In4PAsSb2 (Ama2)

In4PAsSb2 was modelled from In4PAsSb2 (I-4; itself made from InP by substitution) by rearranging the As and Sb atoms into a pattern of space group Ama2.

The geometry is from LDA (VASP, 450 eV cutoff) under symmetry constraints. Values from the machine-learned potential SevenNet-0 follow a separate relaxation.

Computing times, on virtual CPUs of a shared server
Method | k-points | One run
LDA (VASP) | 4×4×3 | 3.1 min on 4 CPUs
SevenNet-0 | n/a | under 1 s on 1 CPU
One run is the wall time to compute the 16-atom cell from scratch, at fixed geometry with those k-points, plus any analysis of its bands, orbitals and charges, which differs between methods.

The formation energy's elemental references include orthorhombic P.

The crystal is orthorhombic (Ama2). Its primitive cell in POSCAR format:
In4PAsSb2
1.0
-3.1043 3.1043 6.1709
3.1043 -3.1043 6.1709
6.2059 6.2059 0
P As Sb In
2 2 4 8
Direct
0.4976 0.002 0.25
0.002 0.4976 0.75
0.4998 0.4998 0
0.4998 0.4998 0.5
0.0008 0.0008 0.5
0.9998 0.5003 0.25
0.5003 0.9998 0.75
0.0008 0.0008 0
0.393 0.3622 0.25
0.8865 0.8494 0.75
0.8494 0.8865 0.25
0.3622 0.393 0.75
0.3865 0.8676 0.0168
0.8676 0.3865 0.5168
0.8676 0.3865 0.9832
0.3865 0.8676 0.4832

At 0 K, SevenNet-0 finds no imaginary vibration in a supercell of 64 atoms. In LDA another ordering, of space group C2, lies 8 meV/atom lower.

Property | Method and value
Formation energy (eV/atom) | LDA gives −0.124, SevenNet-0 gives −0.147
Volume per atom (Å³) | LDA gives 29.72, SevenNet-0 gives 32.13
Bulk modulus (GPa) | SevenNet-0 gives 40

It has no band gap in LDA.